Ba3Al3SiGe2H3 (R3)

Ba3Al3SiGe2H3 was derived from BaAlGeH (P3m1) by replacing 33.3% of the Ge by Si in an ordered pattern.

How was it computed?
The geometry is from PBEsol (VASP, 520 eV cutoff) under symmetry constraints. Single-point runs followed with the hybrid HSE06 (VASP). Values from the machine-learned potential PET-OMAD-S follow a separate relaxation.

Computing times, on virtual CPUs of a shared server
Method | k-points | One run
PBEsol (VASP) | 4×4×4 | not given
r2SCAN+D3(BJ) (GPAW) | 4×4×4 | 6.9 min on 2 CPUs
HSE06 (VASP) | 2×2×2 | not given
PET-OMAD-S | n/a | under 1 s on 1 CPU
One run is the wall time to compute the 12-atom cell from scratch, at fixed geometry with those k-points, plus any analysis of its bands, orbitals and charges, which differs between methods.

The HSE06 k-mesh misses a band edge, which was reached by a step of 0.09 eV along the PBEsol bands. The thermal expansion is from quasi-harmonic theory to first order, for the perfect crystal. Against 85 measured crystals, PBEsol's mean coefficient was typically 8% off in insulators and 12% in metals, mostly too low, and one time in ten a quarter off or more. The phonons were computed in supercells, with k-meshes of their own. The learned potential's expansion is only a rough guide: typically 10% off PBEsol's, and at times a third or more.

What does the calculation predict?
Property | Method and value
Band gap (eV) | PBEsol gives 0.65, HSE06 gives 1.15
Formation energy (eV/atom) | PBEsol gives −0.548, PET-OMAD-S gives −0.527
Volume per atom (Å³) | PBEsol gives 20.53, PET-OMAD-S gives 20.62
Mean linear thermal expansion coefficient at 300 K (10⁻⁶/K) | PBEsol gives 12.2, PET-OMAD-S gives 14.6

In PBEsol the gap is indirect; the valence edge is mainly Ge p and H s.

What is known of its stability?
At 0 K, PBEsol finds no imaginary vibration at the zone centre.

Where are the atoms?
Trigonal, R3 (No. 146, hexagonal axes), with a = 7.479 Å, c = 15.257 Å
H 9b (0.3329, 0.3333, 0.3262)
Al 9b (0.3312, 0.3313, 0.2119)
Si 3a (0, 0, 0.1859)
Ge 3a (0, 0, 0.5173), 3a (0, 0, 0.8508)
Ba 9b (0.3329, 0.0002, 0.0326)